Computed properties of Ag2CuPS4 (I-4)

The starting structure is a calculated one from the Alexandria database (agm004766129).

Our DFT code relaxed the cell in r2SCAN, with our DFT code's soft PAW datasets, plane waves to 500 eV, Gaussian smearing of 0.02 eV. That geometry also served for the hybrid HSE06 (VASP). A copy was also relaxed with PBEsol (our DFT code).

Computing times, on virtual CPUs of a shared AMD EPYC server
Method | k-points | One run
r2SCAN (our DFT code) | 6×6×6 | 92 s on 1 CPU
PBEsol (our DFT code) | 6×6×6 | 40 s on 1 CPU
r2SCAN+D3(BJ) (our DFT code) | 6×6×6 | 46 s on 1 CPU
SCAN+rVV10 (VASP) | 6×6×6 | not given
DD-RSH-CAM (VASP) | 3×3×3 | not given
HSE06 (VASP) | 3×3×3 | not given
RPA@r2SCAN (VASP) | n/a | not given
One run is the wall time to compute the 8-atom cell from scratch, at fixed geometry with those k-points, plus any analysis of its bands, orbitals and charges, which differs between methods. One run of DD-RSH-CAM (VASP) leaves out the run for its permittivity. Semilocal runs correct the energies, forces and stresses of HSE06 (VASP) for a coarse k-mesh, and a single run's time leaves them out. The RPA's time for a cell covers about twenty starts of its program, on the primitive cell and several k-meshes, which count as one run.

The formation energy's elemental references include orthorhombic P and the S8 molecule. The HSE06 k-mesh is coarse, which can put its gap about 0.05 eV off.

{"space_group": "I-4 (No. 82)", "abc_angstrom": [5.645, 5.645, 10.007], "angles": [90, 90, 90], "sites": [["P", "2c", 0, 0.5, 0.25], ["S", "8g", 0.1927, 0.2699, 0.3692], ["Cu", "2b", 0, 0, 0.5], ["Ag", "2a", 0, 0, 0], ["Ag", "2d", 0.5, 0, 0.25]]}

Cu has 4 S at 2.28 Å; Ag has 4 S at 2.53 to 2.60 Å; P has 4 S at 2.07 Å.

Property | Method and value
Band gap (eV) | r2SCAN gives 1.51, HSE06 gives 2.38, PBEsol gives 1.06
Formation energy (eV/atom) | r2SCAN gives −0.315, PBEsol gives −0.241
Volume per atom (Å³) | r2SCAN gives 19.93, PBEsol gives 19.26
Bulk modulus (GPa) | PBEsol gives 76
Harmonic-mean electron mass (m_e) | r2SCAN gives 0.228, HSE06 gives 0.238, PBEsol gives 0.187
Harmonic-mean hole mass (m_e) | r2SCAN gives 0.90, HSE06 gives 0.84, PBEsol gives 0.81

In r2SCAN the gap is indirect; the valence edge is mainly S p and Cu d.

At 0 K, r2SCAN finds a vibration that is very soft or unstable. The RPA's numerical error is about 5 meV per atom in a crystal with a clear gap and 15 in one without, or at times three times that, so it doesn't resolve smaller differences. In RPA@r2SCAN (VASP), at the r2SCAN geometry, this crystal's formation energy from the elements is −0.349 eV/atom.